Relaxed structures: Sr2MgWO6

In Sr2MgWO6, every Mg atom was replaced by Co, Ni, Cu or Cd. Each began in the structure of Sr2MgWO6, and the atoms and the lattice relaxed within its symmetry.

Sr2NiWO6 (I4/m), spin-polarized, relaxed in LDA (VASP):
{"group": "I4/m", "cell": {"a": 5.456, "c": 7.839}, "sites": [["Ni", "2a", 0, 0, 0], ["O", "4e", 0, 0, 0.2553], ["O", "8h", 0.2069, 0.7169, 0.5], ["Sr", "4d", 0, 0.5, 0.25], ["W", "2b", 0, 0, 0.5]]}

Sr2CuWO6 (I4/m), spin-polarized, relaxed in LDA (VASP):
{"group": "I4/m", "cell": {"a": 5.308, "c": 8.465}, "sites": [["Cu", "2a", 0, 0, 0], ["O", "4e", 0, 0, 0.2731], ["O", "8h", 0.1956, 0.6976, 0.5], ["Sr", "4d", 0, 0.5, 0.25], ["W", "2b", 0, 0, 0.5]]}

Sr2CdWO6 (I4/m), unstable to distortion according to a learned potential, relaxed in LDA (VASP):
{"group": "I4/m", "cell": {"a": 5.645, "c": 8.266}, "sites": [["Cd", "2a", 0, 0, 0], ["O", "4e", 0, 0, 0.2679], ["O", "8h", 0.1606, 0.7018, 0.5], ["Sr", "4d", 0, 0.5, 0.25], ["W", "2b", 0, 0, 0.5]]}

Sr2CdWO6 (I4/m), held on the lattice of Sr2MgWO6, relaxed in LDA (VASP):
{"group": "I4/m", "cell": {"a": 5.497, "c": 7.902}, "sites": [["Cd", "2a", 0, 0, 0], ["O", "4e", 0, 0, 0.2633], ["O", "8h", 0.1606, 0.6969, 0.5], ["Sr", "4d", 0, 0.5, 0.25], ["W", "2b", 0, 0, 0.5]]}
